Relaxed structures: In4Ga4PSb7

In In4Ga4PSb7, one Ga atom in 8 (site 1 of 4) was replaced by Si, Ge or Pb. All runs used one cell of 32 atoms, in which the atoms and the lattice relaxed.

Si substituting for Ga (site 1 of 4) in In4Ga4PSb7 (Pm), 1 in 8, relaxed in r2SCAN:
32
Lattice="6.2457 -4.4504 0.0045 -6.2457 -4.4504 -0.0045 -0.0127 -4.4504 -17.7179" pbc="T T T"
Si 6.177 -8.901 -17.656
Ga -0.111 -8.901 -17.645
In -3.187 -6.703 -15.504
In 3.058 -6.649 -15.5
Sb 4.774 -8.901 -15.42
Sb -1.463 -8.901 -15.346
Sb 1.482 -11.113 -13.179
Sb 1.482 -6.689 -13.179
Ga -0.002 -4.45 -13.097
Ga -0.032 -8.901 -13.045
P -1.417 -4.45 -11.152
P -1.427 -8.901 -11.101
In -2.842 -6.674 -11.094
In 3.403 -6.678 -11.09
Ga -0.022 -8.901 -9.153
Ga -0.019 -4.45 -9.196
Sb -4.775 -6.676 -9.02
Sb 1.471 -6.675 -9.016
Sb -1.446 -8.901 -6.862
Sb -1.462 -4.45 -6.915
In -3.145 -6.679 -6.733
In 3.101 -6.672 -6.729
In -0.03 -8.901 -4.385
In -0.068 -4.45 -4.439
Sb -4.599 -6.692 -4.33
Sb 1.647 -6.659 -4.326
Ga 3.056 -6.706 -2.101
Ga -3.189 -6.645 -2.106
Sb -1.682 -4.45 -2.074
Sb 4.549 -4.45 -2.009
Sb 1.381 -6.683 -0.041
Sb 1.381 -2.218 -0.041

Si substituting for Ga (site 1 of 4) in In4Ga4PSb7 (Pm), 1 in 8, relaxed in PBEsol:
32
Lattice="6.2173 -4.423 0.0048 -6.2173 -4.423 -0.0048 -0.0136 -4.423 -17.6535" pbc="T T T"
Ga -0.123 -8.846 -17.575
Si 6.134 -8.846 -17.585
Sb 4.748 -8.846 -15.354
In -3.178 -6.664 -15.445
In 3.039 -6.604 -15.44
Sb -1.453 -8.846 -15.278
Sb 1.477 -11.045 -13.123
Sb 1.477 -6.647 -13.123
Ga -0.03 -8.846 -12.988
Ga -0.004 -4.423 -13.046
P -1.427 -8.846 -11.058
P -1.418 -4.423 -11.114
In -2.826 -6.633 -11.05
In 3.391 -6.636 -11.045
Ga -0.017 -4.423 -9.172
Ga -0.022 -8.846 -9.121
Sb -4.753 -6.635 -8.99
Sb 1.465 -6.634 -8.985
Sb -1.453 -4.423 -6.901
Sb -1.436 -8.846 -6.837
In -3.131 -6.637 -6.711
In 3.086 -6.632 -6.706
In -0.036 -8.846 -4.368
In -0.069 -4.423 -4.437
Sb -4.578 -6.65 -4.32
Sb 1.639 -6.618 -4.315
Ga 3.045 -6.669 -2.1
Ga -3.172 -6.6 -2.104
Sb -1.663 -4.423 -2.077
Sb 4.527 -4.423 -2.001
Sb 1.379 -6.647 -0.042
Sb 1.379 -2.199 -0.042

Ge substituting for Ga (site 1 of 4) in In4Ga4PSb7 (Pm), 1 in 8, relaxed in r2SCAN:
32
Lattice="6.2647 -4.4459 -0.0022 -6.2647 -4.4459 0.0022 0.0063 -4.4459 -17.7522" pbc="T T T"
Ga -0.098 -8.892 -17.682
Ge 6.233 -8.892 -17.687
In -3.181 -6.681 -15.507
In 3.084 -6.656 -15.509
Sb -1.457 -8.892 -15.384
Sb 4.793 -8.892 -15.369
Sb 1.487 -11.109 -13.197
Sb 1.487 -6.674 -13.197
Ga -0.025 -8.892 -13.081
Ga -0.009 -4.446 -13.072
P -1.426 -8.892 -11.137
In -2.853 -6.668 -11.107
In 3.411 -6.67 -11.109
P -1.423 -4.446 -11.133
Ga -0.02 -8.892 -9.189
Ga -0.019 -4.446 -9.184
Sb -4.788 -6.669 -9.032
Sb 1.477 -6.668 -9.034
Sb -1.45 -8.892 -6.907
Sb -1.463 -4.446 -6.906
In -3.151 -6.673 -6.747
In 3.114 -6.664 -6.749
In -0.023 -8.892 -4.442
In -0.058 -4.446 -4.435
Sb -4.609 -6.682 -4.346
Sb 1.656 -6.656 -4.348
Ga -3.181 -6.659 -2.131
Ga 3.083 -6.678 -2.134
Sb -1.689 -4.446 -2.079
Sb 4.576 -4.446 -2.102
Sb 1.445 -6.612 -0.051
Sb 1.445 -2.28 -0.051

Ge substituting for Ga (site 1 of 4) in In4Ga4PSb7 (Pm), 1 in 8, relaxed in PBEsol:
32
Lattice="6.2337 -4.4255 -0.0018 -6.2337 -4.4255 0.0018 0.0052 -4.4255 -17.6594" pbc="T T T"
Ga -0.106 -8.851 -17.585
Ge 6.199 -8.851 -17.591
In -3.167 -6.653 -15.425
In 3.067 -6.623 -15.426
Sb -1.45 -8.851 -15.293
Sb 4.765 -8.851 -15.289
Sb 1.481 -11.057 -13.121
Sb 1.481 -6.645 -13.121
Ga -0.022 -8.851 -13.004
Ga -0.005 -4.425 -13.006
P -1.426 -8.851 -11.075
P -1.423 -4.425 -11.082
In -2.833 -6.638 -11.047
In 3.401 -6.639 -11.049
Ga -0.017 -8.851 -9.141
Ga -0.016 -4.425 -9.147
Sb -4.764 -6.639 -8.988
Sb 1.469 -6.637 -8.99
Sb -1.441 -8.851 -6.869
Sb -1.457 -4.425 -6.88
In -3.135 -6.643 -6.713
In 3.099 -6.633 -6.715
In -0.024 -8.851 -4.414
In -0.063 -4.425 -4.421
Sb -4.589 -6.654 -4.327
Sb 1.645 -6.623 -4.329
Ga 3.069 -6.651 -2.123
Ga -3.165 -6.626 -2.121
Sb -1.677 -4.425 -2.075
Sb 4.551 -4.425 -2.086
Sb 1.435 -6.583 -0.049
Sb 1.435 -2.268 -0.049

Pb substituting for Ga (site 1 of 4) in In4Ga4PSb7 (Pm), 1 in 8, relaxed in r2SCAN:
32
Lattice="6.2986 -4.4629 -0.0039 -6.2986 -4.4629 0.0039 0.0112 -4.4629 -17.8855" pbc="T T T"
Ga -0.085 -8.926 -17.826
Pb -0.009 -4.463 -17.805
In -3.189 -6.703 -15.551
In 3.109 -6.685 -15.555
Sb -1.451 -8.926 -15.512
Sb 4.762 -8.926 -15.243
Sb 1.473 -11.167 -13.26
Sb 1.473 -6.684 -13.26
Ga -0.029 -8.926 -13.187
Ga -0.026 -4.463 -13.031
P -1.445 -8.926 -11.243
In -2.883 -6.695 -11.173
In 3.416 -6.693 -11.177
P -1.453 -4.463 -11.117
Ga -0.028 -8.926 -9.303
Ga -0.031 -4.463 -9.187
Sb -4.829 -6.693 -9.096
Sb 1.469 -6.696 -9.1
Sb -1.493 -8.926 -7.052
Sb -1.48 -4.463 -6.916
In -3.177 -6.695 -6.811
In 3.121 -6.694 -6.815
In -0.023 -8.926 -4.633
In -0.052 -4.463 -4.452
Sb -4.652 -6.695 -4.414
Sb 1.646 -6.694 -4.418
Sb 4.578 -4.463 -2.367
Ga -3.178 -6.704 -2.223
Ga 3.121 -6.685 -2.227
Sb -1.695 -4.463 -2.1
Sb 1.611 -6.482 -0.056
Sb 1.611 -2.444 -0.056

Pb substituting for Ga (site 1 of 4) in In4Ga4PSb7 (Pm), 1 in 8, relaxed in PBEsol:
32
Lattice="6.2669 -4.4429 -0.0045 -6.2669 -4.4429 0.0045 0.0127 -4.4429 -17.7831" pbc="T T T"
Ga -0.103 -8.886 -17.719
Pb 0.007 -4.443 -17.698
In -3.173 -6.672 -15.462
In 3.094 -6.656 -15.466
Sb -1.448 -8.886 -15.412
Sb 4.744 -8.886 -15.164
Sb 1.468 -11.114 -13.179
Sb 1.468 -6.658 -13.179
Ga -0.027 -8.886 -13.105
Ga -0.016 -4.443 -12.958
P -1.445 -8.886 -11.177
In -2.86 -6.665 -11.108
In 3.407 -6.664 -11.112
P -1.451 -4.443 -11.061
Ga -0.024 -8.886 -9.253
Sb 1.463 -6.666 -9.053
Ga -0.028 -4.443 -9.142
Sb -4.804 -6.663 -9.048
Sb -1.484 -8.886 -7.011
Sb -1.473 -4.443 -6.883
In -3.161 -6.666 -6.774
In 3.106 -6.663 -6.779
In -0.023 -8.886 -4.602
Sb -4.631 -6.668 -4.391
Sb 1.636 -6.661 -4.396
In -0.056 -4.443 -4.432
Sb 4.561 -4.443 -2.339
Ga -3.161 -6.674 -2.21
Ga 3.106 -6.655 -2.214
Sb -1.689 -4.443 -2.093
Sb 1.6 -6.444 -0.054
Sb 1.6 -2.442 -0.054
